Cd3Zn5S6Te2 (P3m1)

The starting structure is that of ZnS (P6_3mc), with 3/8 of the Zn replaced by Cd and 1/4 of the S replaced by Te in one ordered arrangement.

We optimised the atoms and lattice with plane-wave HSE06 in our DFT code, keeping the symmetry. We then ran LDA+U (VASP; U = 5 eV on Zn d) on the result. For comparison we relaxed it with r2SCAN (our DFT code).

Computing times, on virtual CPUs of a shared Intel Xeon server
Method | k-points | One run
HSE06 (our DFT code) | 7×7×1 | 5.1 min on 4 CPUs
HSE06 (VASP) | 4×4×1 | not given
r2SCAN (our DFT code) | 7×7×1 | 3 min on 1 CPU
LDA+U (VASP) | 7×7×1 | not given
r2SCAN+D3(BJ)-ATM (our DFT code) | 7×7×1 | 88 s on 1 CPU
TPSSh (VASP) | 4×4×1 | not given
One run is the wall time to compute the 16-atom cell from scratch, at fixed geometry with those k-points, plus any analysis of its bands, orbitals and charges, which differs between methods. Semilocal runs correct the energies, forces and stresses of HSE06 (VASP) for a coarse k-mesh, and a single run's time leaves them out.

Spin-orbit coupling is left out of the properties listed below, though the crystal holds Te. The formation energy's elemental references include the S8 molecule.

Trigonal, P3m1 (No. 156), with a = 4.087 Å, c = 26.760 Å
S 1c (2/3, 1/3, 0.6013), 1a (0, 0, 0.2211), 1b (1/3, 2/3, 0.3506), 1a (0, 0, 0.8268), 1b (1/3, 2/3, 0.7141), 1c (2/3, 1/3, 0.0925)
Zn 1a (0, 0, 0.7392), 1c (2/3, 1/3, 0.0056), 1a (0, 0, 0.3757), 1c (2/3, 1/3, 0.5140), 1b (1/3, 2/3, 0.6263)
Cd 1a (0, 0, 0.1262), 1b (1/3, 2/3, 0.8609), 1b (1/3, 2/3, 0.2554)
Te 1b (1/3, 2/3, 0.9661), 1a (0, 0, 0.4746)

Property | HSE06 | r2SCAN | LDA+U
Band gap (eV) | 1.17 | 0.73 | 0.20
Formation energy (eV/atom) | −0.769 | −0.777 | n/a
Volume per atom (Å³) | 24.20 | 23.90 | n/a
Harmonic-mean electron mass (m_e) | n/a | 0.160 | n/a
Harmonic-mean hole mass (m_e) | n/a | 0.33 | n/a

In HSE06 the gap is direct; the valence edge is mainly Te p; the conduction edge is mainly S s, Zn s and Cd s.

At 0 K, the machine-learned potential SevenNet-0+D3(BJ) finds no imaginary vibration in a supercell of 64 atoms.